Relaxed structures: Ba2NbN3

Films of Ba2NbN3 with (001) faces were cut to different thicknesses. Each has the bulk's composition, and bare surfaces. The in-plane lattice was held at the bulk's, and all atoms relaxed.

Ba2NbN3 (C2/c), relaxed in HSE06:
{"group": "C2/c", "cell": {"a": 6.166, "b": 11.794, "c": 13.238, "beta": 91.36}, "sites": [["Ba", "8f", 0.242, 0.1135, 0.4235], ["Ba", "8f", 0.2486, 0.1979, 0.8577], ["N", "4e", 0, 0.0051, 0.25], ["N", "4e", 0, 0.4361, 0.75], ["N", "8f", 0.1859, 0.3438, 0.3716], ["N", "8f", 0.2228, 0.0895, 0.0504], ["Nb", "8f", 0.2391, 0.4973, 0.334]]}

The (001) surface of Ba2NbN3 (C2/c), 6.6 Å film, relaxed in HSE06:
12
Lattice="6.653 0.0046 0 -2.8573 5.4594 0 0 0 18.2942" pbc="T T F"
N 0.52 1.37 6.672
Ba -0.747 4.737 6.874
N 4.113 0.647 7.705
Ba 2.449 2.787 7.875
Nb 5.969 1.176 8.056
N -0.53 2.872 9.147
N -2.713 5.207 9.147
Nb 4.638 3.72 10.238
Ba 1.098 5.368 10.419
N 3.145 2.496 10.589
Ba 0.878 1.631 11.42
N -1.165 4.592 11.622

The (001) surface of Ba2NbN3 (C2/c), 6.6 Å film, relaxed in PBEsol:
12
Lattice="6.5939 0 0 -2.8357 5.418 0 0 0 18.2942" pbc="T T F"
N 0.522 1.351 6.669
Ba -0.755 4.693 6.892
N 4.043 0.658 7.72
Ba 2.409 2.773 7.891
Nb 5.91 1.177 8.067
N -0.468 2.881 9.147
N -2.683 5.173 9.147
Nb 4.603 3.675 10.227
Ba 1.083 5.306 10.403
N 3.112 2.437 10.574
Ba 0.857 1.613 11.403
N -1.161 4.567 11.625

The (001) surface of Ba2NbN3 (C2/c), 6.6 Å film, relaxed in r2SCAN:
12
Lattice="6.6656 0.0047 0 -2.8627 5.4696 0 0 0 18.2942" pbc="T T F"
N 0.52 1.38 6.655
Ba -0.747 4.736 6.86
N 4.113 0.644 7.704
Ba 2.448 2.799 7.87
Nb 5.981 1.181 8.053
N -0.52 2.884 9.147
N -2.711 5.221 9.147
Nb 4.649 3.726 10.241
Ba 1.102 5.37 10.424
N 3.144 2.497 10.59
Ba 0.873 1.64 11.434
N -1.163 4.595 11.639

The (001) surface of Ba2NbN3 (C2/c), 13.1 Å film, relaxed in HSE06:
24
Lattice="6.653 0.0046 0 -2.8573 5.4594 0 0 0 24.8603" pbc="T T F"
N 0.498 1.332 6.629
Ba -0.756 4.723 6.824
N 4.071 0.652 7.682
Ba 2.375 2.746 7.925
Nb 5.934 1.141 8.007
N -0.56 2.833 9.075
N 3.929 5.207 9.139
Nb 4.674 3.716 10.191
Ba 1.158 5.42 10.548
N 3.218 2.577 10.707
Ba 0.629 1.591 11.444
N -1.141 4.39 11.732
N 5.296 0.388 13.128
Ba 3.526 3.187 13.416
N 0.936 2.201 14.153
Ba 0.139 4.817 14.312
Nb -0.519 1.062 14.669
N -2.631 5.03 15.721
N 4.715 1.945 15.785
Ba 1.78 2.032 16.935
Nb -1.779 3.637 16.854
N 0.083 4.126 17.178
Ba 4.911 0.055 18.037
N 3.657 3.446 18.232

The (001) surface of Ba2NbN3 (C2/c), 13.1 Å film, relaxed in PBEsol:
24
Lattice="6.5939 0 0 -2.8357 5.418 0 0 0 24.8603" pbc="T T F"
N 0.496 1.318 6.651
Ba -0.765 4.688 6.869
N 3.995 0.679 7.729
Nb 5.872 1.145 8.043
Ba 2.334 2.743 7.968
N -0.493 2.839 9.105
N -2.701 5.163 9.155
Nb 4.64 3.676 10.206
Ba 1.14 5.361 10.558
N 3.186 2.524 10.732
Ba 0.627 1.576 11.446
N -1.14 4.372 11.762
N 5.254 0.365 13.098
Ba 3.487 3.161 13.415
N 0.929 2.213 14.128
Ba 0.138 4.794 14.302
Nb -0.526 1.062 14.654
N 3.98 4.993 15.706
N 4.608 1.898 15.755
Nb -1.758 3.592 16.817
Ba 1.781 1.994 16.892
N 0.12 4.058 17.131
Ba 4.879 0.049 17.991
N 3.618 3.419 18.209

The (001) surface of Ba2NbN3 (C2/c), 13.1 Å film, relaxed in r2SCAN:
24
Lattice="6.6656 0.0047 0 -2.8627 5.4696 0 0 0 24.8603" pbc="T T F"
N 0.5 1.344 6.602
Ba -0.754 4.727 6.798
N 4.074 0.653 7.67
Ba 2.378 2.76 7.91
Nb 5.946 1.15 7.993
N -0.551 2.85 9.062
N -2.722 5.224 9.132
Nb 4.685 3.727 10.184
Ba 1.162 5.422 10.54
N 3.216 2.582 10.698
Ba 0.631 1.604 11.437
N -1.139 4.395 11.741
N 5.301 0.392 13.12
Ba 3.532 3.183 13.423
N 0.946 2.205 14.162
Ba 0.138 4.834 14.32
Nb -0.523 1.06 14.676
N 4.022 5.033 15.728
N 4.714 1.937 15.798
Nb -1.784 3.637 16.867
Ba 1.784 2.027 16.951
N 0.089 4.134 17.19
Ba 4.916 0.06 18.062
N 3.663 3.443 18.258

The (001) surface of Ba2NbN3 (C2/c), 19.7 Å film, relaxed in HSE06:
36
Lattice="6.653 0.0046 0 -2.8573 5.4594 0 0 0 31.4264" pbc="T T F"
N 0.528 1.335 6.609
Ba -0.73 4.724 6.801
N 4.1 0.654 7.648
Ba 2.409 2.748 7.893
Nb 5.959 1.146 7.982
N -0.547 2.841 9.049
N -2.701 5.214 9.127
Nb 4.693 3.721 10.174
Ba 1.18 5.417 10.522
N 3.234 2.58 10.674
Ba 0.648 1.595 11.4
N -1.118 4.386 11.719
N 5.294 0.366 13.079
Ba 3.512 3.156 13.394
N 0.943 2.193 14.105
Ba 0.144 4.802 14.291
Nb -0.497 1.045 14.611
N 4.77 1.95 15.713
N 3.99 5.02 15.713
Nb -1.834 3.598 16.816
Ba 1.619 1.984 17.135
N -0.069 4.127 17.322
Ba 5.044 0.229 18.033
N 3.767 3.284 18.347
N 0.558 1.184 19.707
Ba -0.729 4.225 20.026
N 4.412 0.33 20.753
Ba 2.715 2.483 20.905
Nb 6.181 0.877 21.253
N -2.521 4.87 22.3
N -0.386 2.534 22.377
Nb 4.786 3.386 23.444
Ba 1.223 5.015 23.534
N 3.323 2.139 23.779
Ba 1.058 1.31 24.625
N -1.01 4.275 24.818

The (001) surface of Ba2NbN3 (C2/c), 19.7 Å film, relaxed in PBEsol:
36
Lattice="6.5939 0 0 -2.8357 5.418 0 0 0 31.4264" pbc="T T F"
N 0.515 1.333 6.652
Ba -0.749 4.701 6.869
N 4.012 0.694 7.718
Nb 5.887 1.16 8.042
Ba 2.356 2.757 7.962
N -0.488 2.857 9.103
N -2.688 5.182 9.162
Nb 4.652 3.693 10.213
Ba 1.153 5.371 10.555
N 3.198 2.536 10.726
Ba 0.636 1.594 11.429
N -1.124 4.385 11.771
N 5.255 0.354 13.076
Ba 3.472 3.143 13.416
N 0.92 2.234 14.108
Ba 0.141 4.797 14.311
Nb -0.504 1.054 14.623
N 4.65 1.892 15.713
N 3.973 4.988 15.713
Nb -1.812 3.552 16.803
Ba 1.632 1.949 17.116
N -0.03 4.05 17.318
Ba 5.006 0.21 18.011
N 3.731 3.265 18.351
N 0.572 1.144 19.656
Ba -0.718 4.181 19.997
N 4.352 0.332 20.7
Ba 2.68 2.453 20.872
Nb 6.131 0.866 21.214
N -0.321 2.538 22.324
N -2.5 4.823 22.265
Nb 4.754 3.325 23.385
Ba 1.218 4.932 23.465
N 3.302 2.05 23.708
Ba 1.046 1.273 24.557
N -1.001 4.23 24.774

The (001) surface of Ba2NbN3 (C2/c), 19.7 Å film, relaxed in r2SCAN:
36
Lattice="6.6656 0.0047 0 -2.8627 5.4696 0 0 0 31.4264" pbc="T T F"
N 0.525 1.354 6.571
Ba -0.732 4.735 6.765
N 4.098 0.661 7.626
Ba 2.407 2.77 7.868
Nb 5.967 1.161 7.959
N -0.54 2.863 9.027
N -2.703 5.24 9.107
Nb 4.701 3.738 10.156
Ba 1.178 5.425 10.503
N 3.229 2.591 10.654
Ba 0.646 1.613 11.385
N -1.12 4.397 11.717
N 5.298 0.374 13.061
Ba 3.515 3.16 13.389
N 0.947 2.203 14.108
Ba 0.142 4.825 14.296
Nb -0.506 1.047 14.609
N 4.756 1.942 15.713
N 3.986 5.023 15.713
Nb -1.841 3.598 16.818
Ba 1.632 1.977 17.131
N -0.064 4.133 17.318
Ba 5.049 0.228 18.038
N 3.776 3.281 18.366
N 0.562 1.184 19.709
Ba -0.719 4.222 20.041
N 4.419 0.317 20.772
Ba 2.716 2.487 20.924
Nb 6.2 0.873 21.27
N -2.511 4.873 22.319
N -0.369 2.535 22.4
Nb 4.804 3.382 23.467
Ba 1.235 5.009 23.559
N 3.329 2.132 23.8
Ba 1.06 1.311 24.661
N -1.001 4.27 24.855
